Relaxed structures: WTiMoS6

The amount of As in WTiMoS6 was varied, by putting it in place of one S atom (site 5 of 6) in cells of 36 and 9 atoms. In each cell the atoms and the lattice relaxed.

WTiMoS6 (P3m1), relaxed in optB88-vdW (Quantum ESPRESSO):
{"group": "P3m1", "cell": {"a": 3.241, "c": 18.417}, "sites": [["Mo", "1c", "2/3", "1/3", 0.6673], ["S", "1a", 0, 0, 0.2486], ["S", "1a", 0, 0, 0.418], ["S", "1b", "1/3", "2/3", 0.5831], ["S", "1b", "1/3", "2/3", 0.7517], ["S", "1c", "2/3", "1/3", 0.082], ["S", "1c", "2/3", "1/3", 0.9155], ["Ti", "1a", 0, 0, 0.9985], ["W", "1b", "1/3", "2/3", 0.3333]]}

As substituting for S (site 5 of 6) in WTiMoS6 (P3m1), 4.17% As, relaxed in r2SCAN+D3(BJ) (VASP):
{"group": "P3m1", "cell": {"a": 6.461, "c": 18.004}, "sites": [["As", "1a", 0, 0, 0.7616], ["Mo", "1c", "2/3", "1/3", 0.6682], ["Mo", "3d", 0.1682, 0.3363, 0.6676], ["S", "1a", 0, 0, 0.5848], ["S", "1b", "1/3", "2/3", 0.2484], ["S", "1b", "1/3", "2/3", 0.4191], ["S", "1c", "2/3", "1/3", 0.0819], ["S", "1c", "2/3", "1/3", 0.9135], ["S", "3d", 0.0005, 0.5002, 0.7523], ["S", "3d", 0.1656, 0.3313, 0.9127], ["S", "3d", 0.1674, 0.3347, 0.0812], ["S", "3d", 0.3332, 0.1666, 0.4191], ["S", "3d", 0.3333, 0.1666, 0.2483], ["S", "3d", 0.5015, 0.0029, 0.5829], ["Ti", "1b", "1/3", "2/3", 0.9949], ["Ti", "3d", 0.3334, 0.1667, 0.9976], ["W", "1a", 0, 0, 0.3337], ["W", "3d", 0.5, 0.0001, 0.3337]]}

As substituting for S (site 5 of 6) in WTiMoS6 (P3m1), 4.17% As, relaxed in rev-vdW-DF2 (VASP):
{"group": "P3m1", "cell": {"a": 6.456, "c": 17.925}, "sites": [["As", "1a", 0, 0, 0.7642], ["Mo", "1c", "2/3", "1/3", 0.6685], ["Mo", "3d", 0.1683, 0.3366, 0.668], ["S", "1a", 0, 0, 0.5841], ["S", "1b", "1/3", "2/3", 0.2468], ["S", "1b", "1/3", "2/3", 0.4201], ["S", "1c", "2/3", "1/3", 0.0831], ["S", "1c", "2/3", "1/3", 0.9125], ["S", "3d", 0.0005, 0.5002, 0.7539], ["S", "3d", 0.1652, 0.3303, 0.9114], ["S", "3d", 0.1677, 0.3354, 0.082], ["S", "3d", 0.3332, 0.1666, 0.2467], ["S", "3d", 0.3332, 0.1666, 0.4201], ["S", "3d", 0.5013, 0.0025, 0.582], ["Ti", "1b", "1/3", "2/3", 0.9939], ["Ti", "3d", 0.3335, 0.1668, 0.9978], ["W", "1a", 0, 0, 0.3334], ["W", "3d", 0.5, 0.0001, 0.3334]]}

As substituting for S (site 5 of 6) in WTiMoS6 (P3m1), 16.7% As, relaxed in r2SCAN+D3(BJ) (VASP):
9
Lattice="1.6179 -2.8024 0 -3.2359 0 0 0 0 -17.9217" pbc="T T T"
Ti 0 0 -17.863
S 0 -1.868 -16.343
As -1.618 -0.934 -13.664
Mo 0 -1.868 -11.923
S -1.618 -0.934 -10.416
S 0 0 -7.507
W -1.618 -0.934 -5.973
S 0 0 -4.437
S 0 -1.868 -1.448

As substituting for S (site 5 of 6) in WTiMoS6 (P3m1), 16.7% As, relaxed in rev-vdW-DF2 (VASP):
9
Lattice="1.6127 -2.7933 0 -3.2255 0 0 0 0 -17.9238" pbc="T T T"
Ti 0 0 -17.882
S 0 -1.862 -16.344
As -1.613 -0.931 -13.718
Mo 0 -1.862 -11.901
S -1.613 -0.931 -10.385
S 0 0 -7.514
W -1.613 -0.931 -5.959
S 0 0 -4.404
S 0 -1.862 -1.477

As substituting for S (site 5 of 6) in WTiMoS6 (P3m1), 16.7% As, relaxed in optB88-vdW (Quantum ESPRESSO):
9
Lattice="1.6276 -2.8191 0 -3.2552 0 0 0 0 -18.1974" pbc="T T T"
Ti 0 0 -18.163
S 0 -1.879 -16.629
As -1.628 -0.94 -13.883
Mo 0 -1.879 -12.078
S -1.628 -0.94 -10.559
S 0 0 -7.606
W -1.628 -0.94 -6.052
S 0 0 -4.496
S 0 -1.879 -1.485
